Relaxed structures: WMoS4

Biaxial strain was applied to WMoS4 in the (0001) plane. Positive strain is tensile. The atoms and the rest of the lattice relaxed, so that the only stress is the imposed one.

WMoS4 (P-6m2), +0.75% biaxial strain in the (0001) plane, relaxed in PBE+D3(BJ):
{"group": "P-6m2", "cell": {"a": 3.175, "c": 12.087}, "sites": [["Mo", "1a", 0, 0, 0], ["S", "2g", 0, 0, 0.3703], ["S", "2h", "1/3", "2/3", 0.1288], ["W", "1d", "1/3", "2/3", 0.5]]}

WMoS4 (P-6m2), +2.25% biaxial strain in the (0001) plane, relaxed in PBE+D3(BJ):
{"group": "P-6m2", "cell": {"a": 3.223, "c": 12.029}, "sites": [["Mo", "1a", 0, 0, 0], ["S", "2g", 0, 0, 0.3711], ["S", "2h", "1/3", "2/3", 0.1282], ["W", "1d", "1/3", "2/3", 0.5]]}

WMoS4 (P-6m2), +2.25% biaxial strain in the (0001) plane, other dimensions held, relaxed in PBE+D3(BJ):
{"group": "P-6m2", "cell": {"a": 3.223, "c": 12.116}, "sites": [["Mo", "1a", 0, 0, 0], ["S", "2g", 0, 0, 0.3719], ["S", "2h", "1/3", "2/3", 0.1273], ["W", "1d", "1/3", "2/3", 0.5]]}
